Gd2Ag2In (P4/mbm)

The starting structure is that of Tm2Au2In (P4/mbm), with Tm replaced by Gd, and Au replaced by Ag.

Method
VASP relaxed the atoms and the lattice in PBE+U, with PBE PAW potentials (Ag, In_d, Gd), a 520 eV cutoff, Gaussian smearing of 0.1 eV, U = 6 eV on Gd f and 3×3×7 k-points along the computed cell's own vectors. The spins are collinear and spin–orbit coupling is left out, so no moment has an orbital part. An atom's moment is the part within a sphere round it, so the atoms' moments needn't add up to the cell's. In a test, a search of spin orders like the one below ended with antiparallel spins for three in four known antiferromagnets, and with parallel ones for seven in eight ferromagnets.

Computing times, on virtual CPUs of a shared Intel Xeon server
Method | k-points | Work | Runs | Total CPU time
PBE+U (VASP) | 3×3×7 | 1 cell of 10 atoms, relaxed | 7 | 28 h
A total includes any relaxation, mostly from another method's geometry, and further runs for band edges, spin states, other properties or references, whose cells and meshes can differ.

A machine-learned potential finds that the relaxed structure, once disturbed, distorts and gains about 6 meV per atom or more. The PBE+U formation energy is against the pure elements, each relaxed by the same method, and has no fitted corrections. In a test on known compounds, such values lay typically 0.05 eV per atom from measured enthalpies, and over 0.18 in one case of ten. It doesn't show whether the crystal is stable against other compounds.

Structure
The crystal is tetragonal, P4/mbm (No. 127), with a = 7.902 Å, c = 4.010 Å. These and the sites are of the conventional cell, and the computed one has 10 atoms.

Element | Site | Position | Spin moment in PBE+U (μB)
Ag | 4h | 0.1254, 0.3746, 1/2 | 0.04
In | 2b | 0, 0, 1/2 | −0.01
Gd | 4g | 0.3258, 0.1742, 0 | 7.01

Results
Net spin moment of the 10-atom cell: PBE+U gives 30.32 μB
Formation energy: PBE+U gives −0.362 eV/atom
Volume: PBE+U gives 25.04 Å³ per atom

In PBE+U the state given has parallel spins, and no gap or one of under 0.1 eV. Its spins started with sizes of 7 μB on Gd. The crystal was first relaxed from a start with parallel spins, and two other patterns of signs were then tried at that geometry. The first state is the one given. The nearest other had antiparallel spins that cancel, and lay 15 meV per atom of Gd above it. An order that wasn't tried may lie lower. The relaxation kept the symmetry of the atoms and their starting spins. Any distortions of under 0.02 Å were then averaged out.